Relaxed structures: SrTiO3

In SrTiO3, every Ti atom was replaced by Zr, Sn or Hf. Each began in the structure of SrTiO3, and the atoms and the lattice relaxed within its symmetry.

SrTiO3 (Pm-3m), relaxed in WC (Quantum ESPRESSO):
{"group": "Pm-3m", "cell": {"a": 3.897}, "sites": [["O", "3c", 0, 0.5, 0.5], ["Sr", "1a", 0, 0, 0], ["Ti", "1b", 0.5, 0.5, 0.5]]}

SrZrO3 (Pm-3m), unstable to distortion according to a learned potential, relaxed in WC (Quantum ESPRESSO):
{"group": "Pm-3m", "cell": {"a": 4.136}, "sites": [["O", "3c", 0, 0.5, 0.5], ["Sr", "1a", 0, 0, 0], ["Zr", "1b", 0.5, 0.5, 0.5]]}

SrZrO3 (Pm-3m), unstable to distortion according to a learned potential, relaxed in LDA (SIESTA):
{"group": "Pm-3m", "cell": {"a": 4.095}, "sites": [["O", "3c", 0, 0.5, 0.5], ["Sr", "1a", 0, 0, 0], ["Zr", "1b", 0.5, 0.5, 0.5]]}

SrSnO3 (Pm-3m), unstable to distortion according to a learned potential, relaxed in WC (Quantum ESPRESSO):
{"group": "Pm-3m", "cell": {"a": 4.066}, "sites": [["O", "3c", 0, 0.5, 0.5], ["Sn", "1b", 0.5, 0.5, 0.5], ["Sr", "1a", 0, 0, 0]]}

SrSnO3 (Pm-3m), unstable to distortion according to a learned potential, relaxed in LDA (SIESTA):
{"group": "Pm-3m", "cell": {"a": 4.042}, "sites": [["O", "3c", 0, 0.5, 0.5], ["Sn", "1b", 0.5, 0.5, 0.5], ["Sr", "1a", 0, 0, 0]]}

SrHfO3 (Pm-3m), unstable to distortion according to a learned potential, relaxed in WC (Quantum ESPRESSO):
{"group": "Pm-3m", "cell": {"a": 4.111}, "sites": [["Hf", "1b", 0.5, 0.5, 0.5], ["O", "3c", 0, 0.5, 0.5], ["Sr", "1a", 0, 0, 0]]}

SrSnO3 (Pm-3m), held on the lattice of SrTiO3, relaxed in r2SCAN (VASP):
{"group": "Pm-3m", "cell": {"a": 3.913}, "sites": [["O", "3c", 0, 0.5, 0.5], ["Sn", "1b", 0.5, 0.5, 0.5], ["Sr", "1a", 0, 0, 0]]}

SrSnO3 (Pm-3m), held on the lattice of SrTiO3, relaxed in WC (Quantum ESPRESSO):
{"group": "Pm-3m", "cell": {"a": 3.897}, "sites": [["O", "3c", 0, 0.5, 0.5], ["Sn", "1b", 0.5, 0.5, 0.5], ["Sr", "1a", 0, 0, 0]]}

SrSnO3 (Pm-3m), held on the lattice of SrTiO3, relaxed in LDA (SIESTA):
{"group": "Pm-3m", "cell": {"a": 3.857}, "sites": [["O", "3c", 0, 0.5, 0.5], ["Sn", "1b", 0.5, 0.5, 0.5], ["Sr", "1a", 0, 0, 0]]}
